Crystal record: Sc6Co3As2P (C2)

Sc6Co3As2P was modelled from Sc2CoAs (Amm2) by replacing 33.3% of the As by P in an ordered pattern.

The DFT code relaxed the cell in r2SCAN, with the DFT code's soft PAW datasets, plane waves to 500 eV, Gaussian smearing of 0.1 eV. A copy was also relaxed with PBEsol and the machine-learned potential SevenNet-0.

Computing times, on virtual CPUs of a shared AMD EPYC server
Method | k-points | One run
r2SCAN | 7×5×5 | 3.2 min on 2 CPUs
PBEsol | 7×5×5 | 2.4 min on 2 CPUs
r2SCAN+rVV10 | 7×5×5 | 1.8 min on 1 CPU
HSE06 | 7×5×5 | 4.3 min on 16 CPUs
SevenNet-0 | n/a | under 1 s on 1 CPU
PBEsol+DMFT (w2dynamics) | 8×6×6 | not given
One run is the wall time to compute the 12-atom cell from scratch, at fixed geometry with those k-points, plus any analysis of its bands, orbitals and charges, which differs between methods. DMFT's k-points and times are for primitive cells, which can have fewer atoms, and one run covers its bands and all the iterations of its loop.

The properties listed below are for a state with no moment on Co. The formation energy's elemental references include orthorhombic P. The density of states is a broadened average over interpolated bands, and can be 20% or more from the value at the Fermi level itself.

The crystal is monoclinic, C2 (No. 5), with a = 8.485 Å, b = 9.856 Å, c = 5.266 Å, β = 111.9°. Its sites are Sc 4c (0.172, 0.165, 0.335), 2a (0, 0.664, 0), 2b (0, 0.877, 1/2), 4c (0.164, 0.382, 0.831); Co 4c (0.166, 0.446, 0.344), 2a (0, 0.937, 0); P 2b (0, 0.591, 1/2); As 4c (0.164, 0.095, 0.833).

At 0 K, PBEsol finds no imaginary vibration at the zone centre.

Property | r2SCAN | PBEsol | SevenNet-0
Formation energy (eV/atom) | −0.877 | −0.895 | −0.871
Volume per atom (Å³) | 17.03 | 16.57 | 17.30
Bulk modulus (GPa) | 112 | 113 | 103
Density of states within 0.4 eV of E_F (states/eV per atom) | 0.67 | 0.73 | n/a
Shear modulus (GPa) | 60 | 58 | 27
Debye temperature from elasticity (K) | 442 | 434 | 299

It has no band gap in r2SCAN, and the states at the Fermi level are mainly Co d and Sc d. Dynamical mean-field theory (PBEsol+DMFT in w2dynamics; U = 7.3 eV and J = 0.88 eV on Co d; a static U of 2 eV on As p and 2 eV on P p) describes the paramagnet at 600 K. Such results depend on U and J, and some true Mott insulators stay metals. The paramagnet is a Fermi liquid. It has a mass enhancement of 1.3 and no large unscreened d moment.